Crystal record: Co5ZnO8 (F-43m)

This crystal was modelled from Fe5ZnO8 (F-43m) by replacing Fe by Co.

How was it computed?
Structure relaxed by PBEsol in the program VASP. Also run on that structure: local-orbital PBE+U (GPAW; U = 3.3 eV on Co 3d, U = 4.0 eV on Fe 3d) and RPBE (GPAW). Relaxed separately: the machine-learned potential MACE-MPA-0.

Computing times, on virtual CPUs of a shared server
Method | k-points | One run
PBEsol (VASP) | 7×7×7 | not given
RPBE (GPAW) | 7×7×7 | 5.9 min on 4 CPUs
PBE+U (GPAW) | 7×7×7 | 7.9 min on 4 CPUs
MACE-MPA-0 | n/a | under 1 s on 1 CPU
One run is the wall time to compute the 14-atom cell from scratch, at fixed geometry with those k-points, plus any analysis of its bands, orbitals and charges, which differs between methods.

The spins were started parallel, and another order may lie lower.

Where are the atoms?
The crystal is cubic, F-43m (No. 216), with a = 8.012 Å. Its sites are O 16e (0.138, 0.138, 0.138), 16e (0.110, 0.110, 0.610); Co 4a (0, 0, 0), 16e (0.125, 0.125, 0.375); Zn 4d (1/4, 1/4, 3/4). Zn has 4 O at 1.94 Å.

What is known of its stability?
At 0 K, MACE-MPA-0 finds no imaginary vibration at the zone centre.

What does the calculation predict?
Property | Method and value
Band gap (eV) | PBEsol gives 0.13, PBE+U gives 0.00, RPBE gives 0.36
Formation energy (eV/atom) | PBEsol gives −1.209
Spin moment per atom (μB) | PBEsol gives 0.21, PBE+U gives 1.24, RPBE gives 0.21
Volume per atom (Å³) | PBEsol gives 9.18, MACE-MPA-0 gives 10.01
Bulk modulus (GPa) | MACE-MPA-0 gives 154
Harmonic-mean electron mass (m_e) | RPBE gives 0.517
Harmonic-mean hole mass (m_e) | RPBE gives 0.85

The PBEsol gap is so narrow that the bands may be crossed or inverted.